Monoclinic CrIr2 from first principles

The starting structure is a calculated one from the Alexandria database (agm003200085).

The geometry is from PBEsol (420 eV cutoff) under symmetry constraints. Values from the hybrid HSE06, the machine-learned potential MACE-MPA-0 and r2SCAN follow a separate relaxation.

Computing times, on virtual CPUs of a shared AMD EPYC server
Method | k-points | One run
PBEsol | 15×15×6 | 3.3 min on 1 CPU
r2SCAN | 15×15×6 | 2.9 min on 1 CPU
HSE06 | 12×12×5 | 1.7 min on 16 CPUs
MACE-MPA-0 | n/a | under 1 s on 1 CPU
PBEsol+DMFT (w2dynamics) | 14×14×6 | not given
One run is the wall time to compute the 6-atom cell from scratch, at fixed geometry with those k-points, plus any analysis of its bands, orbitals and charges, which differs between methods. DMFT's k-points and times are for primitive cells, which can have fewer atoms, and one run covers its bands and all the iterations of its loop.

The properties listed below are for a state with no moment on Cr. HSE06 tends to make a metal's bands too wide and its moments too large, so a GGA is often nearer to measurement. The density of states is a broadened average over interpolated bands, and can be 20% or more from the value at the Fermi level itself.

{"space_group": "Cm (No. 8)", "abc_angstrom": [9.648, 2.68, 6.287], "angles": [90, 103.69, 90], "sites": [["Cr", "2a", 0.9999, 0, 0.9994], ["Cr", "2a", 0.3304, 0, 0.668], ["Ir", "2a", 0.0473, 0, 0.6209], ["Ir", "2a", 0.3894, 0, 0.2756], ["Ir", "2a", 0.6658, 0, 0.335], ["Ir", "2a", 0.7253, 0, 0.9387]]}

At 0 K, MACE-MPA-0 finds no imaginary vibration in a supercell of 48 atoms.

Property | PBEsol | HSE06 | MACE-MPA-0 | r2SCAN
Formation energy (eV/atom) | −0.170 | 0.239 | −0.158 | −0.071
Volume per atom (Å³) | 13.16 | 13.07 | 13.62 | 13.31
Bulk modulus (GPa) | n/a | n/a | 296 | n/a
Density of states at E_F (states/eV per atom) | 0.81 | 0.55 | n/a | 0.78

It has no band gap in PBEsol, and the states at the Fermi level are mainly Cr d and Ir d. It has none in HSE06 either. Dynamical mean-field theory (PBEsol+DMFT in w2dynamics; U = 4.5 eV and J = 0.7 eV on Cr d) describes the paramagnet at 600 K. Such results depend on U and J. The paramagnet is a Fermi liquid. It has a mass enhancement of 1.2 and no large unscreened d moment.